Crystal record: HInSe2 (R3m)

HInSe2 was modelled from HInO2 (Cm) by replacing O by Se.

HSE06: hybrid DFT (VASP), gave the structure
r2SCAN: meta-GGA DFT (VASP), relaxed for itself
RPA@r2SCAN: random-phase approximation (VASP), at the HSE06 geometry

Computing times, on virtual CPUs of a shared Intel Xeon server
Method | k-points | One run
HSE06 (VASP) | 6×6×6 | not given
r2SCAN (VASP) | 7×7×7 | not given
rSCAN (GPAW) | 7×7×7 | 5.8 min on 2 CPUs
rMGGAC (VASP) | 7×7×7 | not given
DSH (VASP) | 4×4×4 | not given
RPA@r2SCAN (VASP) | n/a | not given
One run is the wall time to compute the 4-atom cell from scratch, at fixed geometry with those k-points, plus any analysis of its bands, orbitals and charges, which differs between methods. One run of DSH (VASP) leaves out the run for its permittivity. Semilocal runs correct the energies, forces and stresses of HSE06 (VASP) for a coarse k-mesh, and a single run's time leaves them out. The RPA's time for a cell covers about twenty starts of its program, on the primitive cell and several k-meshes, which count as one run.

A machine-learned potential finds that this structure, once disturbed, distorts and gains at least 30 meV per atom. The RPA's numerical error is about 5 meV per atom in a crystal with a clear gap and 15 in one without, or at times three times that, so it doesn't resolve smaller differences.

Property | HSE06 | r2SCAN | RPA@r2SCAN
Band gap (eV) | 1.96 | 1.48 | n/a
Formation energy (eV/atom) | −0.354 | −0.373 | −0.323
Volume per atom (Å³) | 24.82 | 24.68 | n/a
Harmonic-mean electron mass (m_e) | n/a | 0.174 | n/a
Harmonic-mean hole mass (m_e) | n/a | 0.79 | n/a

In HSE06 the gap is indirect; the conduction edge is mainly In s and Se s. PBEsol in the program Quantum ESPRESSO disagrees on the band gap, giving 0.80 eV. The hybrid DSH in the program VASP disagrees on the band gap, giving 2.49 eV.

At 0 K, PBEsol in the program Quantum ESPRESSO finds almost no stiffness against one strain. Local-orbital PBEsol+D3(BJ) in the program SIESTA relaxes the crystal into a higher symmetry, or very nearly so.

data_HInSe2
_symmetry_space_group_name_H-M 'R3m'
_symmetry_Int_Tables_number 160
_cell_length_a 4.075
_cell_length_b 4.075
_cell_length_c 20.713
_cell_angle_alpha 90
_cell_angle_beta 90
_cell_angle_gamma 120
loop_
_atom_site_label
_atom_site_fract_x
_atom_site_fract_y
_atom_site_fract_z
H1 0 0 0.5137
Se1 0 0 0.3917
Se2 0 0 0.5855
In1 0 0 0.9943

In has 6 Se at 2.70 to 2.82 Å.